Relaxed structures: TiVO4

Biaxial strain was applied to TiVO4 in the (100) plane. Positive strain is tensile. The atoms and the rest of the lattice relaxed, so that the only stress is the imposed one.

TiVO4 (P-421m), spin-polarized, relaxed in PBEsol (GPAW):
{"group": "P-42_1m", "cell": {"a": 4.571, "c": 5.784}, "sites": [["O", "4e", 0.1963, 0.6963, 0.6297], ["O", "4e", 0.1995, 0.6995, 0.1183], ["Ti", "2c", 0, 0.5, 0.3795], ["V", "2c", 0, 0.5, 0.8824]]}

TiVO4 (P-421m), -3% biaxial strain in the (100) plane, spin-polarized, relaxed in PBEsol (GPAW):
{"group": "P2_12_12", "cell": {"a": 4.434, "b": 4.734, "c": 5.612}, "sites": [["O", "4c", 0.2157, 0.3188, 0.6297], ["O", "4c", 0.2191, 0.3145, 0.1183], ["Ti", "2b", 0, 0.5, 0.3775], ["V", "2b", 0, 0.5, 0.8801]]}

TiVO4 (P-421m), -1.5% biaxial strain in the (100) plane, spin-polarized, relaxed in PBEsol (GPAW):
{"group": "P2_12_12", "cell": {"a": 4.502, "b": 4.656, "c": 5.698}, "sites": [["O", "4c", 0.2059, 0.3116, 0.6297], ["O", "4c", 0.2092, 0.3079, 0.1183], ["Ti", "2b", 0, 0.5, 0.3783], ["V", "2b", 0, 0.5, 0.8811]]}

TiVO4 (P-421m), +1.5% biaxial strain in the (100) plane, spin-polarized, relaxed in PBEsol (GPAW):
{"group": "P2_12_12", "cell": {"a": 4.484, "b": 4.64, "c": 5.872}, "sites": [["O", "4c", 0.2027, 0.6891, 0.6296], ["O", "4c", 0.206, 0.6919, 0.1183], ["Ti", "2b", 0, 0.5, 0.3815], ["V", "2b", 0, 0.5, 0.8842]]}

TiVO4 (P-421m), +3% biaxial strain in the (100) plane, spin-polarized, relaxed in PBEsol (GPAW):
{"group": "P2_12_12", "cell": {"a": 4.404, "b": 4.708, "c": 5.959}, "sites": [["O", "4c", 0.2069, 0.6848, 0.6293], ["O", "4c", 0.2102, 0.6871, 0.1183], ["Ti", "2b", 0, 0.5, 0.3851], ["V", "2b", 0, 0.5, 0.8874]]}

TiVO4 (P-421m), +3% biaxial strain in the (100) plane, other dimensions held, spin-polarized, relaxed in PBEsol (GPAW):
{"group": "P2_12_12", "cell": {"a": 4.571, "b": 4.708, "c": 5.959}, "sites": [["O", "4c", 0.1987, 0.6909, 0.6278], ["O", "4c", 0.2017, 0.6936, 0.117], ["Ti", "2b", 0, 0.5, 0.391], ["V", "2b", 0, 0.5, 0.8923]]}
